Relaxed structures: Ga4SnSb2Te

In Ga4SnSb2Te, a fraction x of the Te atoms was replaced by S. Every composition used one cell of 24 atoms with 3 of these sites, and the atoms and the lattice relaxed.

Ga4SnSb2Te (Fmm2), relaxed in PBEsol:
{"group": "Fmm2", "cell": {"a": 8.7, "b": 26.031, "c": 12.326}, "sites": [["Ga", "8c", 0, 0.0821, 0.1874], ["Ga", "8c", 0, 0.0855, 0.7084], ["Ga", "8c", 0, 0.2492, 0.1988], ["Ga", "8d", 0.2311, 0, 0.9507], ["Ga", "16e", 0.2361, 0.1667, 0.9516], ["Sb", "8b", 0.25, 0.25, 0.0757], ["Sb", "16e", 0.239, 0.0833, 0.5752], ["Sn", "4a", 0, 0, 0.8168], ["Sn", "8c", 0, 0.1696, 0.8219], ["Te", "4a", 0, 0, 0.3277], ["Te", "8c", 0, 0.1631, 0.327]]}

Ga4SnSb2Te (Fmm2), relaxed in PBE0:
{"group": "Fmm2", "cell": {"a": 8.688, "b": 26.066, "c": 12.419}, "sites": [["Ga", "8c", 0, 0.0824, 0.1878], ["Ga", "8c", 0, 0.085, 0.7084], ["Ga", "8c", 0, 0.2495, 0.6982], ["Ga", "8d", 0.2283, 0, 0.9517], ["Ga", "16e", 0.2343, 0.1666, 0.9521], ["Sb", "8b", 0.25, 0.25, 0.0748], ["Sb", "16e", 0.2391, 0.0833, 0.5752], ["Sn", "4a", 0, 0, 0.8166], ["Sn", "8c", 0, 0.169, 0.8215], ["Te", "4a", 0, 0, 0.3275], ["Te", "8c", 0, 0.1634, 0.3264]]}

Ga12Sn3Sb6Te2S (Fmm2), relaxed in r2SCAN:
{"group": "Fmm2", "cell": {"a": 8.656, "b": 25.894, "c": 12.28}, "sites": [["Ga", "8c", 0, 0.0737, 0.1935], ["Ga", "8c", 0, 0.0858, 0.7072], ["Ga", "8c", 0, 0.2476, 0.201], ["Ga", "8d", 0.2463, 0, 0.9406], ["Ga", "16e", 0.2349, 0.1658, 0.9538], ["S", "4a", 0, 0, 0.322], ["Sb", "8b", 0.25, 0.25, 0.0768], ["Sb", "16e", 0.24, 0.0811, 0.575], ["Sn", "4a", 0, 0, 0.8155], ["Sn", "8c", 0, 0.1701, 0.8225], ["Te", "8c", 0, 0.1589, 0.3274]]}

Ga12Sn3Sb6Te2S (Fmm2), relaxed in PBE0:
{"group": "Fmm2", "cell": {"a": 8.613, "b": 25.841, "c": 12.33}, "sites": [["Ga", "8c", 0, 0.0737, 0.1937], ["Ga", "8c", 0, 0.086, 0.7076], ["Ga", "8c", 0, 0.2477, 0.2004], ["Ga", "8d", 0.2411, 0, 0.9429], ["Ga", "16e", 0.2338, 0.1658, 0.9539], ["S", "4a", 0, 0, 0.3205], ["Sb", "8b", 0.25, 0.25, 0.0759], ["Sb", "16e", 0.2394, 0.0814, 0.5753], ["Sn", "4a", 0, 0, 0.814], ["Sn", "8c", 0, 0.1704, 0.822], ["Te", "8c", 0, 0.1586, 0.3273]]}

Ga12Sn3Sb6Te2S (Fmm2), relaxed in HSE06:
{"group": "Fmm2", "cell": {"a": 8.624, "b": 25.9, "c": 12.339}, "sites": [["Ga", "8c", 0, 0.0738, 0.1941], ["Ga", "8c", 0, 0.086, 0.7071], ["Ga", "8c", 0, 0.2477, 0.2006], ["Ga", "8d", 0.2421, 0, 0.942], ["Ga", "16e", 0.2338, 0.1658, 0.9541], ["S", "4a", 0, 0, 0.3214], ["Sb", "8b", 0.25, 0.25, 0.0761], ["Sb", "16e", 0.2399, 0.0813, 0.5753], ["Sn", "4a", 0, 0, 0.8133], ["Sn", "8c", 0, 0.1703, 0.8219], ["Te", "8c", 0, 0.1587, 0.3277]]}

Ga12Sn3Sb6TeS2 (Fmm2), relaxed in r2SCAN:
{"group": "Fmm2", "cell": {"a": 8.577, "b": 25.677, "c": 12.126}, "sites": [["Ga", "8c", 0, 0.0873, 0.2725], ["Ga", "8c", 0, 0.0896, 0.7879], ["Ga", "8c", 0, 0.241, 0.7782], ["Ga", "8d", 0.2298, 0, 0.0275], ["Ga", "16e", 0.2465, 0.1678, 0.5399], ["S", "8c", 0, 0.1625, 0.6585], ["Sb", "8b", 0.25, 0.25, 0.4068], ["Sb", "16e", 0.2394, 0.0856, 0.407], ["Sn", "4a", 0, 0, 0.1647], ["Sn", "8c", 0, 0.1737, 0.161], ["Te", "4a", 0, 0, 0.6539]]}

Ga12Sn3Sb6TeS2 (Fmm2), relaxed in HSE06:
{"group": "Fmm2", "cell": {"a": 8.563, "b": 25.621, "c": 12.185}, "sites": [["Ga", "8c", 0, 0.0875, 0.7108], ["Ga", "8c", 0, 0.0895, 0.1929], ["Ga", "8c", 0, 0.2407, 0.2041], ["Ga", "8d", 0.2285, 0, 0.9548], ["Ga", "16e", 0.2488, 0.1676, 0.4438], ["S", "8c", 0, 0.1617, 0.3227], ["Sb", "8b", 0.25, 0.25, 0.0755], ["Sb", "16e", 0.2381, 0.0854, 0.5761], ["Sn", "4a", 0, 0, 0.818], ["Sn", "8c", 0, 0.1741, 0.8217], ["Te", "4a", 0, 0, 0.3283]]}

Ga4SnSb2S (Fmm2), relaxed in r2SCAN:
{"group": "Fmm2", "cell": {"a": 8.49, "b": 25.4, "c": 12.039}, "sites": [["Ga", "8c", 0, 0.0806, 0.1998], ["Ga", "8c", 0, 0.0884, 0.7098], ["Ga", "8c", 0, 0.2375, 0.2069], ["Ga", "8d", 0.2481, 0, 0.9432], ["Ga", "16e", 0.2468, 0.1671, 0.4446], ["S", "4a", 0, 0, 0.3259], ["S", "8c", 0, 0.1575, 0.3252], ["Sb", "8b", 0.25, 0.25, 0.0777], ["Sb", "16e", 0.2391, 0.0834, 0.5751], ["Sn", "4a", 0, 0, 0.8165], ["Sn", "8c", 0, 0.1754, 0.8223]]}

Ga4SnSb2S (Fmm2), relaxed in PBE0:
{"group": "Fmm2", "cell": {"a": 8.476, "b": 25.475, "c": 12.044}, "sites": [["Ga", "8c", 0, 0.0807, 0.2001], ["Ga", "8c", 0, 0.0885, 0.7096], ["Ga", "8c", 0, 0.2372, 0.2072], ["Ga", "8d", 0.2468, 0, 0.9433], ["Ga", "16e", 0.2481, 0.167, 0.4449], ["S", "4a", 0, 0, 0.3261], ["S", "8c", 0, 0.1574, 0.3253], ["Sb", "8b", 0.25, 0.25, 0.0774], ["Sb", "16e", 0.2389, 0.0834, 0.5753], ["Sn", "4a", 0, 0, 0.8152], ["Sn", "8c", 0, 0.1757, 0.8213]]}

Ga4SnSb2S (Fmm2), relaxed in HSE06:
{"group": "Fmm2", "cell": {"a": 8.489, "b": 25.498, "c": 12.058}, "sites": [["Ga", "8c", 0, 0.0807, 0.1997], ["Ga", "8c", 0, 0.0885, 0.7099], ["Ga", "8c", 0, 0.2372, 0.2072], ["Ga", "8d", 0.2472, 0, 0.9434], ["Ga", "16e", 0.2478, 0.167, 0.4449], ["S", "4a", 0, 0, 0.3257], ["S", "8c", 0, 0.1575, 0.3249], ["Sb", "8b", 0.25, 0.25, 0.0774], ["Sb", "16e", 0.2384, 0.0835, 0.5752], ["Sn", "4a", 0, 0, 0.8159], ["Sn", "8c", 0, 0.1757, 0.8217]]}
